Relaxed structures: Zr2S3Te

Biaxial strain was applied to Zr2S3Te in the (0001) plane. Positive strain is tensile. Indices refer to the conventional cell of the ordered crystal (P3m1). The atoms and the rest of the lattice relaxed, so that the only stress is the imposed one.

Zr2S3Te (P3m1), -1% biaxial strain in the (0001) plane, relaxed in r2SCAN+rVV10:
{"group": "P3m1", "cell": {"a": 3.707, "c": 12.322}, "sites": [["S", "1a", 0, 0, 0.6243], ["S", "1c", "2/3", "1/3", 0.3919], ["S", "1c", "2/3", "1/3", 0.8659], ["Te", "1a", 0, 0, 0.1342], ["Zr", "1b", "1/3", "2/3", 0.5083], ["Zr", "1b", "1/3", "2/3", 0.9754]]}

Zr2S3Te (P3m1), -1% biaxial strain in the (0001) plane, relaxed in rVV10:
{"group": "P3m1", "cell": {"a": 3.729, "c": 12.307}, "sites": [["S", "1a", 0, 0, 0.6264], ["S", "1c", "2/3", "1/3", 0.3902], ["S", "1c", "2/3", "1/3", 0.8633], ["Te", "1a", 0, 0, 0.1371], ["Zr", "1b", "1/3", "2/3", 0.5087], ["Zr", "1b", "1/3", "2/3", 0.9743]]}

Zr2S3Te (P3m1), -0.5% biaxial strain in the (0001) plane, relaxed in r2SCAN+rVV10:
{"group": "P3m1", "cell": {"a": 3.726, "c": 12.29}, "sites": [["S", "1a", 0, 0, 0.6239], ["S", "1c", "2/3", "1/3", 0.3923], ["S", "1c", "2/3", "1/3", 0.8664], ["Te", "1a", 0, 0, 0.1338], ["Zr", "1b", "1/3", "2/3", 0.5083], ["Zr", "1b", "1/3", "2/3", 0.9754]]}

Zr2S3Te (P3m1), -0.5% biaxial strain in the (0001) plane, relaxed in rVV10:
{"group": "P3m1", "cell": {"a": 3.748, "c": 12.271}, "sites": [["S", "1a", 0, 0, 0.626], ["S", "1c", "2/3", "1/3", 0.3905], ["S", "1c", "2/3", "1/3", 0.8638], ["Te", "1a", 0, 0, 0.1368], ["Zr", "1b", "1/3", "2/3", 0.5086], ["Zr", "1b", "1/3", "2/3", 0.9742]]}

Zr2S3Te (P3m1), +0.5% biaxial strain in the (0001) plane, relaxed in r2SCAN+rVV10:
{"group": "P3m1", "cell": {"a": 3.763, "c": 12.226}, "sites": [["S", "1a", 0, 0, 0.6229], ["S", "1c", "2/3", "1/3", 0.3931], ["S", "1c", "2/3", "1/3", 0.8674], ["Te", "1a", 0, 0, 0.1331], ["Zr", "1b", "1/3", "2/3", 0.5082], ["Zr", "1b", "1/3", "2/3", 0.9753]]}

Zr2S3Te (P3m1), +0.5% biaxial strain in the (0001) plane, relaxed in rVV10:
{"group": "P3m1", "cell": {"a": 3.786, "c": 12.196}, "sites": [["S", "1a", 0, 0, 0.6251], ["S", "1c", "2/3", "1/3", 0.3912], ["S", "1c", "2/3", "1/3", 0.8649], ["Te", "1a", 0, 0, 0.1361], ["Zr", "1b", "1/3", "2/3", 0.5085], ["Zr", "1b", "1/3", "2/3", 0.9741]]}

Zr2S3Te (P3m1), +1% biaxial strain in the (0001) plane, relaxed in r2SCAN+rVV10:
{"group": "P3m1", "cell": {"a": 3.782, "c": 12.194}, "sites": [["S", "1a", 0, 0, 0.6224], ["S", "1c", "2/3", "1/3", 0.3935], ["S", "1c", "2/3", "1/3", 0.8679], ["Te", "1a", 0, 0, 0.1328], ["Zr", "1b", "1/3", "2/3", 0.5081], ["Zr", "1b", "1/3", "2/3", 0.9752]]}

Zr2S3Te (P3m1), +1% biaxial strain in the (0001) plane, relaxed in rVV10:
{"group": "P3m1", "cell": {"a": 3.805, "c": 12.159}, "sites": [["S", "1a", 0, 0, 0.6247], ["S", "1c", "2/3", "1/3", 0.3916], ["S", "1c", "2/3", "1/3", 0.8654], ["Te", "1a", 0, 0, 0.1358], ["Zr", "1b", "1/3", "2/3", 0.5085], ["Zr", "1b", "1/3", "2/3", 0.974]]}

Zr2S3Te (P3m1), +1% biaxial strain in the (0001) plane, other dimensions held, relaxed in r2SCAN+rVV10:
{"group": "P3m1", "cell": {"a": 3.782, "c": 12.258}, "sites": [["S", "1a", 0, 0, 0.6219], ["S", "1c", "2/3", "1/3", 0.3941], ["S", "1c", "2/3", "1/3", 0.8684], ["Te", "1a", 0, 0, 0.1322], ["Zr", "1b", "1/3", "2/3", 0.5082], ["Zr", "1b", "1/3", "2/3", 0.9752]]}

Zr2S3Te (P3m1), +1% biaxial strain in the (0001) plane, other dimensions held, relaxed in rVV10:
{"group": "P3m1", "cell": {"a": 3.805, "c": 12.233}, "sites": [["S", "1a", 0, 0, 0.624], ["S", "1c", "2/3", "1/3", 0.392], ["S", "1c", "2/3", "1/3", 0.8662], ["Te", "1a", 0, 0, 0.1352], ["Zr", "1b", "1/3", "2/3", 0.5083], ["Zr", "1b", "1/3", "2/3", 0.9743]]}
